Relaxed structures: Al4P3As

One point defect at a time was put into Al4P3As: P-on-Al antisite (site 1 of 5); P vacancy (site 1 of 4); P interstitial. The perfect cell has 32 atoms. Its lattice was held, and the atoms relaxed.

Al4P3As (Amm2), relaxed in OFR2 (VASP):
{"group": "Amm2", "cell": {"a": 3.898, "b": 15.598, "c": 11.017}, "sites": [["Al", "2a", 0, 0, 0.0045], ["Al", "2a", 0, 0, 0.4914], ["Al", "4d", 0, 0.2473, 0.9979], ["Al", "4e", 0.5, 0.1233, 0.7552], ["Al", "4e", 0.5, 0.1266, 0.249], ["As", "4d", 0, 0.1246, 0.6241], ["P", "2b", 0.5, 0, 0.3689], ["P", "2b", 0.5, 0, 0.8811], ["P", "4d", 0, 0.1254, 0.1258], ["P", "4e", 0.5, 0.2494, 0.8749]]}

A neutral P-on-Al antisite (site 1 of 5) in Al4P3As (Amm2), 32-atom cell, relaxed in r2SCAN (VASP):
{"group": "Imm2", "cell": {"a": 7.809, "b": 15.614, "c": 11.045}, "sites": [["Al", "2a", 0, 0, 0.5061], ["Al", "2a", 0, 0, 0.9924], ["Al", "2b", 0, 0.5, 0.4931], ["Al", "4d", 0, 0.2475, 0.4986], ["Al", "4d", 0, 0.2536, 0.9959], ["Al", "8e", 0.2486, 0.1241, 0.2554], ["Al", "8e", 0.2495, 0.1257, 0.7491], ["As", "4d", 0, 0.1258, 0.1231], ["As", "4d", 0, 0.3753, 0.6256], ["P", "2b", 0, 0.5, 0.0022], ["P", "4c", 0.2411, 0, 0.3787], ["P", "4c", 0.2497, 0.5, 0.3701], ["P", "4d", 0, 0.1255, 0.6262], ["P", "4d", 0, 0.3744, 0.1263], ["P", "8e", 0.2489, 0.2498, 0.3748]]}

A neutral P-on-Al antisite (site 1 of 5) in Al4P3As (Amm2), 32-atom cell, relaxed in PBEsol (VASP):
{"group": "Imm2", "cell": {"a": 7.812, "b": 15.614, "c": 11.043}, "sites": [["Al", "2a", 0, 0, 0.0082], ["Al", "2a", 0, 0, 0.4926], ["Al", "2b", 0, 0.5, 0.5073], ["Al", "4d", 0, 0.2477, 0.5014], ["Al", "4d", 0, 0.2533, 0.0047], ["Al", "8e", 0.2488, 0.124, 0.7435], ["Al", "8e", 0.2499, 0.3745, 0.7518], ["As", "4d", 0, 0.1256, 0.8763], ["As", "4d", 0, 0.3754, 0.3739], ["P", "2b", 0, 0.5, 0.9983], ["P", "4c", 0.2432, 0, 0.6187], ["P", "4c", 0.2495, 0.5, 0.6305], ["P", "4d", 0, 0.1258, 0.3736], ["P", "4d", 0, 0.3755, 0.8761], ["P", "8e", 0.2484, 0.2503, 0.6254]]}

A neutral P-on-Al antisite (site 1 of 5) in Al4P3As (Amm2), 32-atom cell, relaxed in OFR2 (VASP):
{"group": "Imm2", "cell": {"a": 7.795, "b": 15.598, "c": 11.017}, "sites": [["Al", "2a", 0, 0, 0.4933], ["Al", "2b", 0, 0.5, 0.5065], ["Al", "2b", 0, 0.5, 0.9919], ["Al", "4d", 0, 0.2462, 0.9957], ["Al", "4d", 0, 0.2526, 0.4987], ["Al", "8e", 0.2482, 0.3762, 0.2549], ["Al", "8e", 0.2496, 0.3741, 0.7496], ["As", "4d", 0, 0.1247, 0.6255], ["As", "4d", 0, 0.3742, 0.1223], ["P", "2a", 0, 0, 0.0024], ["P", "4c", 0.2408, 0.5, 0.3786], ["P", "4c", 0.2495, 0, 0.37], ["P", "4d", 0, 0.126, 0.1269], ["P", "4d", 0, 0.3745, 0.6266], ["P", "8e", 0.2488, 0.2506, 0.3748]]}

A neutral P vacancy (site 1 of 4) in Al4P3As (Amm2), 32-atom cell, spin-polarized, relaxed in r2SCAN (VASP):
{"group": "Imm2", "cell": {"a": 7.809, "b": 15.614, "c": 11.045}, "sites": [["Al", "4c", 0.2423, 0, 0.2392], ["Al", "4c", 0.2488, 0, 0.7438], ["Al", "4d", 0, 0.1163, 0.0229], ["Al", "4d", 0, 0.1255, 0.4964], ["Al", "4d", 0, 0.3754, 0.9943], ["Al", "4d", 0, 0.3758, 0.5042], ["Al", "8e", 0.2477, 0.251, 0.7496], ["As", "8e", 0.2433, 0.1233, 0.8801], ["P", "2a", 0, 0, 0.619], ["P", "2b", 0, 0.5, 0.1203], ["P", "2b", 0, 0.5, 0.6266], ["P", "4d", 0, 0.2493, 0.6239], ["P", "4d", 0, 0.2512, 0.1272], ["P", "8e", 0.2476, 0.1232, 0.37]]}

A neutral P vacancy (site 1 of 4) in Al4P3As (Amm2), 32-atom cell, spin-polarized, relaxed in PBEsol (VASP) (doubtful):
{"group": "Imm2", "cell": {"a": 7.812, "b": 15.614, "c": 11.043}, "sites": [["Al", "4c", 0.2422, 0, 0.2626], ["Al", "4c", 0.2491, 0, 0.7568], ["Al", "4d", 0, 0.1102, 0.4742], ["Al", "4d", 0, 0.1255, 0.004], ["Al", "4d", 0, 0.3743, 0.5059], ["Al", "4d", 0, 0.376, 0.9961], ["Al", "8e", 0.2472, 0.2514, 0.7501], ["As", "8e", 0.2416, 0.123, 0.6192], ["P", "2a", 0, 0, 0.8814], ["P", "2b", 0, 0.5, 0.3804], ["P", "2b", 0, 0.5, 0.8735], ["P", "4d", 0, 0.248, 0.3728], ["P", "4d", 0, 0.2492, 0.8764], ["P", "8e", 0.2479, 0.1227, 0.1302]]}

A neutral P vacancy (site 1 of 4) in Al4P3As (Amm2), 32-atom cell, spin-polarized, relaxed in OFR2 (VASP):
{"group": "Imm2", "cell": {"a": 7.795, "b": 15.598, "c": 11.017}, "sites": [["Al", "4c", 0.2395, 0, 0.2375], ["Al", "4c", 0.2482, 0, 0.7445], ["Al", "4d", 0, 0.1155, 0.0253], ["Al", "4d", 0, 0.1257, 0.4963], ["Al", "4d", 0, 0.3759, 0.9937], ["Al", "4d", 0, 0.3762, 0.5035], ["Al", "8e", 0.2472, 0.251, 0.7496], ["As", "8e", 0.242, 0.1234, 0.8807], ["P", "2a", 0, 0, 0.6189], ["P", "2b", 0, 0.5, 0.121], ["P", "2b", 0, 0.5, 0.6267], ["P", "4d", 0, 0.2495, 0.6235], ["P", "4d", 0, 0.2517, 0.1273], ["P", "8e", 0.2473, 0.1229, 0.3695]]}

A neutral P interstitial in Al4P3As (Amm2), 32-atom cell, relaxed in r2SCAN (VASP):
33
Lattice="7.8086 0 0 3.9043 -7.8069 -5.5226 -3.9043 7.8069 -5.5226" pbc="T T T"
Al 0.015 -0.014 -10.93
Al 3.814 0.061 -10.859
Al 5.881 1.996 -8.358
Al 2.011 -2.005 -8.299
Al 5.9 -1.968 -8.328
Al 1.974 2.035 -8.329
P 2.065 -4.029 -7.051
P 2.076 0.04 -7.096
P 5.953 0.031 -7.075
P 5.95 -3.896 -6.929
P -1.928 3.865 -6.87
P 1.951 3.801 -6.753
Al 7.967 -3.984 -5.68
Al 0.154 -0.01 -5.743
Al 3.999 -0.008 -5.707
Al 3.96 -4.021 -5.648
Al -0.014 3.881 -5.454
Al 3.956 3.897 -5.487
P 8.453 -2.028 -4.509
As 3.786 -2.015 -4.263
P 3.945 -5.826 -4.15
As 6.301 -1.286 -4.166
As 3.962 1.862 -4.154
P 7.805 -5.735 -4.125
As 0.083 1.846 -4.148
P 0.029 5.836 -4.133
P 3.962 5.817 -4.125
Al 5.927 1.756 -2.752
Al 2.018 1.926 -2.704
Al 1.972 -1.953 -2.581
Al 5.487 -1.931 -2.125
P 1.935 0.014 -1.287
P 5.776 0.099 -1.054

A neutral P interstitial in Al4P3As (Amm2), 32-atom cell, relaxed in PBEsol (VASP):
33
Lattice="7.8116 0 0 3.9058 -7.8069 -5.5213 -3.9058 7.8069 -5.5213" pbc="T T T"
Al 0.015 -0.022 -10.923
Al 3.804 0.069 -10.84
Al 5.886 1.996 -8.358
Al 2.02 -2.026 -8.296
Al 5.908 -1.965 -8.33
Al 1.976 2.038 -8.337
P 2.063 -4.053 -7.061
P 2.121 0.033 -7.123
P 5.985 0.03 -7.069
P 5.951 -3.883 -6.922
P -1.927 3.864 -6.872
P 1.954 3.78 -6.745
Al 0.207 0.001 -5.776
Al 3.956 -4.033 -5.658
Al 7.97 -3.971 -5.683
Al 4.029 -0.009 -5.709
Al -0.017 3.88 -5.454
Al 3.963 3.897 -5.488
P 8.424 -1.999 -4.5
As 3.768 -2.019 -4.275
P 3.946 -5.829 -4.151
As 0.089 1.836 -4.151
As 3.962 1.86 -4.154
P 7.812 -5.717 -4.123
As 6.258 -1.218 -4.143
P 0.035 5.834 -4.134
P 3.971 5.811 -4.12
Al 5.931 1.707 -2.759
Al 2.021 1.937 -2.696
Al 1.964 -1.938 -2.566
Al 5.426 -1.951 -2.102
P 1.934 0.028 -1.277
P 5.77 0.087 -1.035

A neutral P interstitial in Al4P3As (Amm2), 32-atom cell, relaxed in OFR2 (VASP):
33
Lattice="7.7952 0 0 3.8976 -7.7989 -5.5083 -3.8976 7.7989 -5.5083" pbc="T T T"
Al 0.013 -0.024 -10.907
Al 3.803 0.065 -10.819
Al 2.011 -2.007 -8.277
Al 5.893 -1.964 -8.305
Al 1.97 2.035 -8.31
Al 5.871 1.994 -8.339
P 2.095 0.039 -7.087
P 5.956 0.033 -7.056
P 2.062 -4.032 -7.04
P 5.939 -3.887 -6.91
P -1.923 3.856 -6.849
P 1.948 3.79 -6.735
Al 7.954 -3.975 -5.671
Al 0.177 0.001 -5.742
Al 4.009 -0.011 -5.688
Al 3.952 -4.025 -5.637
Al 3.949 3.891 -5.473
Al -0.013 3.877 -5.437
P 8.437 -2.015 -4.497
As 3.772 -2.018 -4.257
P 3.938 -5.828 -4.143
P 7.791 -5.718 -4.114
As 6.279 -1.256 -4.147
As 0.082 1.841 -4.138
As 3.95 1.859 -4.144
P 0.033 5.83 -4.121
P 3.958 5.807 -4.113
Al 5.913 1.739 -2.749
Al 2.011 1.927 -2.694
Al 1.969 -1.948 -2.559
Al 5.437 -1.938 -2.117
P 1.932 0.02 -1.279
P 5.759 0.095 -1.048
